Relaxed structures: NiFe

The outermost plane of Fe on both faces of a (101) film of NiFe was replaced by Mn or Pt. The film has 10 atoms in its cell. They relaxed, at the in-plane lattice that an earlier step gave it.

A (101) film of NiFe, about 10 Å thick, spin-polarized, relaxed in PBEsol (VASP) (doubtful: the result may have an error that comes from the set-up or the analysis):
10
Lattice="4.3096 0 0 0 2.467 0 0 0 21.0912" pbc="T T F"
Fe 2.936 0 6.522
Ni 0.779 1.233 6.538
Fe 1.479 0 8.516
Ni 3.628 1.233 8.519
Fe 0.073 0 10.546
Ni 2.228 1.233 10.546
Fe 2.977 0 12.575
Ni 0.827 1.233 12.572
Fe 1.519 0 14.569
Ni 3.676 1.233 14.553

A (101) film of NiFe, about 10 Å thick, with Mn for the outermost Fe, spin-polarized, relaxed in PBEsol (VASP) (doubtful: the result may have an error that comes from the set-up or the analysis):
10
Lattice="4.3096 0 0 0 2.467 0 0 0 21.0454" pbc="T T F"
Mn 3.135 0 6.366
Ni 0.975 1.233 6.507
Fe 1.474 0 8.52
Ni 3.627 1.233 8.474
Fe 0.073 0 10.523
Ni 2.228 1.233 10.523
Fe 2.981 0 12.525
Ni 0.828 1.233 12.571
Ni 3.48 1.233 14.538
Mn 1.32 0 14.679

A (101) film of NiFe, about 10 Å thick, with Pt for the outermost Fe, spin-polarized, relaxed in PBEsol (VASP) (doubtful: the result may have an error that comes from the set-up or the analysis):
10
Lattice="4.3096 0 0 0 2.467 0 0 0 21.0454" pbc="T T F"
Pt 2.889 0 6.351
Ni 0.737 1.233 6.455
Fe 1.475 0 8.496
Ni 3.646 1.233 8.517
Fe 0.073 0 10.523
Ni 2.228 1.233 10.523
Fe 2.98 0 12.55
Ni 0.809 1.233 12.528
Ni 3.718 1.233 14.591
Pt 1.566 0 14.694
